Relaxed structures: Y2ScInN4

In Y2ScInN4, every In atom was replaced by Al or Ga. Each began in the structure of Y2ScInN4, and the atoms and the lattice relaxed within its symmetry.

Y2ScAlN4 (C2/m), relaxed in LDA (CP2K):
{"group": "C2/m", "cell": {"a": 10.594, "b": 3.21, "c": 5.611, "beta": 99.31}, "sites": [["Al", "2c", 0, 0, 0.5], ["N", "4i", 0.1105, 0.5, 0.3799], ["N", "4i", 0.1176, 0, 0.8709], ["Sc", "2b", 0, 0.5, 0], ["Y", "4i", 0.2485, 0, 0.2523]]}

Y2ScGaN4 (C2/m), relaxed in PBEsol (VASP):
{"group": "C2/m", "cell": {"a": 10.675, "b": 3.255, "c": 5.762, "beta": 98.48}, "sites": [["Ga", "2c", 0, 0, 0.5], ["N", "4i", 0.1128, 0.5, 0.3781], ["N", "4i", 0.1214, 0, 0.8849], ["Sc", "2b", 0, 0.5, 0], ["Y", "4i", 0.2496, 0.5, 0.748]]}

Y2ScGaN4 (C2/m), relaxed in LDA (CP2K):
{"group": "C2/m", "cell": {"a": 10.584, "b": 3.229, "c": 5.717, "beta": 98.45}, "sites": [["Ga", "2c", 0, 0, 0.5], ["N", "4i", 0.1128, 0.5, 0.3775], ["N", "4i", 0.1213, 0, 0.8855], ["Sc", "2b", 0, 0.5, 0], ["Y", "4i", 0.2496, 0.5, 0.7479]]}

Y2ScGaN4 (C2/m), held on the lattice of Y2ScInN4, relaxed in PBEsol (VASP):
{"group": "C2/m", "cell": {"a": 10.921, "b": 3.347, "c": 5.809, "beta": 99.76}, "sites": [["Ga", "2c", 0, 0, 0.5], ["N", "4i", 0.1153, 0.5, 0.3745], ["N", "4i", 0.1204, 0, 0.8806], ["Sc", "2b", 0, 0.5, 0], ["Y", "4i", 0.2485, 0.5, 0.7479]]}

Y2ScGaN4 (C2/m), held on the lattice of Y2ScInN4, relaxed in LDA (CP2K):
{"group": "C2/m", "cell": {"a": 10.824, "b": 3.323, "c": 5.763, "beta": 99.79}, "sites": [["Ga", "2c", 0, 0, 0.5], ["N", "4i", 0.1155, 0.5, 0.374], ["N", "4i", 0.1203, 0, 0.8808], ["Sc", "2b", 0, 0.5, 0], ["Y", "4i", 0.2485, 0.5, 0.7479]]}
